Relaxed structures: Y2Ru2O7

In Y2Ru2O7, one Y atom in 8 was replaced by Sn or Er. All runs used one cell of 44 atoms, in which the atoms and the lattice relaxed.

Y2Ru2O7 (Fd-3m), spin-polarized, relaxed in PBEsol (VASP):
{"group": "Fd-3m", "origin": 2, "cell": {"a": 10.069}, "sites": [["O", "8b", 0.125, 0.125, 0.625], ["O", "48f", 0.0843, 0.375, 0.375], ["Ru", "16c", 0, 0, 0], ["Y", "16d", 0, 0, 0.5]]}

Y2Ru2O7 (Fd-3m), spin-polarized, relaxed in HSE06 (our DFT code) (doubtful):
{"group": "Fd-3m", "origin": 2, "cell": {"a": 10.119}, "sites": [["O", "8b", 0.125, 0.125, 0.625], ["O", "48f", 0.0859, 0.375, 0.375], ["Ru", "16c", 0, 0, 0], ["Y", "16d", 0, 0, 0.5]]}

Sn substituting for Y in Y2Ru2O7 (Fd-3m), 1 in 8, spin-polarized, relaxed in PBEsol (our DFT code) (doubtful):
{"group": "P2/m", "cell": {"a": 7.092, "b": 7.135, "c": 10.078, "beta": 90.33}, "sites": [["O", "2m", 0.2496, 0, 0.5835], ["O", "2m", 0.2555, 0, 0.8768], ["O", "2m", 0.2594, 0, 0.1629], ["O", "2n", 0.25, 0.5, 0.3364], ["O", "2n", 0.2518, 0.5, 0.9098], ["O", "2n", 0.2524, 0.5, 0.6258], ["O", "4o", 0.0346, 0.2129, 0.3739], ["O", "4o", 0.0395, 0.2887, 0.1249], ["O", "4o", 0.4476, 0.2872, 0.1176], ["O", "4o", 0.4602, 0.2095, 0.3742], ["Ru", "1b", 0, 0.5, 0], ["Ru", "1c", 0, 0, 0.5], ["Ru", "1e", 0.5, 0.5, 0], ["Ru", "1g", 0.5, 0, 0.5], ["Ru", "4o", 0.2506, 0.2495, 0.2494], ["Sn", "1d", 0.5, 0, 0], ["Y", "1a", 0, 0, 0], ["Y", "1f", 0, 0.5, 0.5], ["Y", "1h", 0.5, 0.5, 0.5], ["Y", "4o", 0.2483, 0.251, 0.7497]]}

Sn substituting for Y in Y2Ru2O7 (Fd-3m), 1 in 8, spin-polarized, relaxed in LDA (our DFT code) (doubtful):
{"group": "P2/m", "cell": {"a": 7.039, "b": 7.063, "c": 9.97, "beta": 90.32}, "sites": [["O", "2m", 0.2507, 0, 0.5839], ["O", "2m", 0.2553, 0, 0.8778], ["O", "2m", 0.2603, 0, 0.1695], ["O", "2n", 0.2478, 0.5, 0.3349], ["O", "2n", 0.2513, 0.5, 0.6257], ["O", "2n", 0.2517, 0.5, 0.9119], ["O", "4o", 0.0362, 0.2104, 0.3743], ["O", "4o", 0.0384, 0.2881, 0.1249], ["O", "4o", 0.4462, 0.2867, 0.1171], ["O", "4o", 0.4606, 0.2114, 0.3744], ["Ru", "1b", 0, 0.5, 0], ["Ru", "1c", 0, 0, 0.5], ["Ru", "1e", 0.5, 0.5, 0], ["Ru", "1g", 0.5, 0, 0.5], ["Ru", "4o", 0.2494, 0.2496, 0.25], ["Sn", "1d", 0.5, 0, 0], ["Y", "1a", 0, 0, 0], ["Y", "1f", 0, 0.5, 0.5], ["Y", "1h", 0.5, 0.5, 0.5], ["Y", "4o", 0.2506, 0.2507, 0.7501]]}

Sn substituting for Y in Y2Ru2O7 (Fd-3m), 1 in 8, spin-polarized, relaxed in r2SCAN (our DFT code) (doubtful):
{"group": "P2/m", "cell": {"a": 7.14, "b": 7.175, "c": 10.124, "beta": 90.45}, "sites": [["O", "2m", 0.2508, 0, 0.5897], ["O", "2m", 0.26, 0, 0.1617], ["O", "2m", 0.2624, 0, 0.8822], ["O", "2n", 0.249, 0.5, 0.3373], ["O", "2n", 0.252, 0.5, 0.913], ["O", "2n", 0.2522, 0.5, 0.627], ["O", "4o", 0.0356, 0.2845, 0.1248], ["O", "4o", 0.0359, 0.2124, 0.3744], ["O", "4o", 0.4562, 0.2811, 0.1187], ["O", "4o", 0.4618, 0.2124, 0.374], ["Ru", "1b", 0, 0.5, 0], ["Ru", "1c", 0, 0, 0.5], ["Ru", "1e", 0.5, 0.5, 0], ["Ru", "1g", 0.5, 0, 0.5], ["Ru", "4o", 0.2498, 0.2495, 0.2489], ["Sn", "1d", 0.5, 0, 0], ["Y", "1a", 0, 0, 0], ["Y", "1f", 0, 0.5, 0.5], ["Y", "1h", 0.5, 0.5, 0.5], ["Y", "4o", 0.2515, 0.2498, 0.7496]]}
